Relaxed structures: CsNC

One point defect at a time was put into CsNC: N vacancy; C-on-N antisite; C interstitial. The perfect cell has 36 atoms. Its lattice was held, and the atoms relaxed.

CsNC (Amm2), relaxed in PBEsol:
{"group": "Amm2", "cell": {"a": 3.986, "b": 5.749, "c": 6.421}, "sites": [["C", "2a", 0, 0, 0.0857], ["Cs", "2b", 0.5, 0, 0.512], ["N", "2a", 0, 0, 0.9023]]}

A neutral N vacancy in CsNC (Amm2), 36-atom cell, spin-polarized, relaxed in PBEsol:
35
Lattice="-3.9862 8.6242 3.2105 -3.9862 -8.6242 3.2105 7.9723 0 6.421" pbc="T T T"
C -1.937 -2.977 2.613
C -1.937 2.977 2.613
Cs 0.021 0 3.085
Cs -3.967 0 3.24
N -2.049 -2.783 3.769
N 2.038 -2.802 3.792
N -2.049 2.783 3.769
N 2.038 2.802 3.792
C -2.026 -5.725 5.832
C -2.026 5.725 5.832
C -1.863 0 5.916
C 1.94 0 5.934
C 5.977 0 5.934
Cs -0.006 -2.896 6.27
Cs 3.996 -2.887 6.316
Cs -4.018 -2.783 6.309
Cs -4.018 2.783 6.309
Cs -0.006 2.896 6.27
Cs 3.996 2.887 6.316
C -5.972 0 6.658
N 2.002 -5.866 6.983
N 2.002 5.866 6.983
N -1.997 0 7.086
N 2.045 0 7.107
N 5.87 0 7.107
C -2.011 -2.907 9.026
C -2.011 2.907 9.026
C 1.976 -2.952 9.061
C 1.976 2.952 9.061
Cs 4.019 -5.826 9.507
Cs 4.019 5.826 9.507
Cs -4.015 0 9.557
Cs -0.027 0 9.59
N 2 -2.58 10.178
N 2 2.58 10.178

A neutral C-on-N antisite in CsNC (Amm2), 36-atom cell, spin-polarized, relaxed in PBEsol:
36
Lattice="-3.9862 8.6242 3.2105 -3.9862 -8.6242 3.2105 7.9723 0 6.421" pbc="T T T"
C -2.012 -2.892 2.668
C -2.012 2.892 2.668
Cs -0.03 0 3.168
N -1.976 -2.889 3.845
N 2.014 -2.865 3.828
N -1.976 2.889 3.845
N 2.014 2.865 3.828
C -5.983 0 5.759
C -2.009 -5.816 5.863
C -1.955 0 5.889
C 1.964 0 5.89
C 5.947 0 5.891
C -2.009 5.816 5.863
Cs 0.005 -2.902 6.339
Cs -3.997 -2.835 6.339
Cs -3.997 2.835 6.339
Cs 0.005 2.902 6.339
Cs 3.987 -2.891 6.355
Cs 3.987 2.891 6.355
N 1.973 -5.777 7.043
C -5.972 0 7.019
N 1.973 5.777 7.043
N -1.976 0 7.066
N 2.016 0 7.066
N 5.953 0 7.068
C -1.971 -2.875 9.077
C 1.992 -2.875 9.074
C -1.971 2.875 9.077
C 1.992 2.875 9.074
Cs -0.011 0 9.548
Cs 3.991 -5.795 9.553
Cs -3.961 0 9.603
Cs 4.002 0 9.561
Cs 3.991 5.795 9.553
N 1.992 -2.831 10.251
N 1.992 2.831 10.251

A neutral C interstitial in CsNC (Amm2), 36-atom cell, relaxed in PBEsol:
37
Lattice="-3.9862 8.6242 3.2105 -3.9862 -8.6242 3.2105 7.9723 0 6.421" pbc="T T T"
C -2.07 -2.944 2.586
C -2.076 2.989 2.582
Cs -0.058 0.026 3.145
N -1.933 -2.71 3.732
N -1.926 2.771 3.729
N 1.899 -2.567 3.756
N 1.9 2.612 3.751
C 1.86 -5.672 5.85
C -1.925 -5.645 5.854
C -5.778 0.023 5.91
C -2.152 0.03 5.907
C -1.928 5.699 5.856
C 1.857 5.713 5.855
C 3.981 0.023 6.149
Cs 3.994 -3.147 6.209
Cs -3.994 -2.92 6.231
Cs -3.993 2.97 6.227
Cs 3.993 3.193 6.208
Cs 0.006 -2.686 6.296
Cs 0.007 2.735 6.294
C 2.714 0.024 6.551
C 5.244 0.023 6.561
N 1.538 0.024 6.823
N 6.418 0.023 6.846
N 2.086 -6.041 6.945
N 2.087 6.092 6.946
N -6.053 0.027 7.055
N -1.945 0.015 7.066
C 2.141 -2.908 8.994
C 2.139 2.956 8.994
Cs -4.004 0.024 9.415
Cs 3.979 -5.889 9.543
Cs 3.98 5.936 9.543
Cs 0.06 0.023 9.568
Cs 4.005 0.025 9.571
N 1.938 -2.671 10.13
N 1.939 2.715 10.129
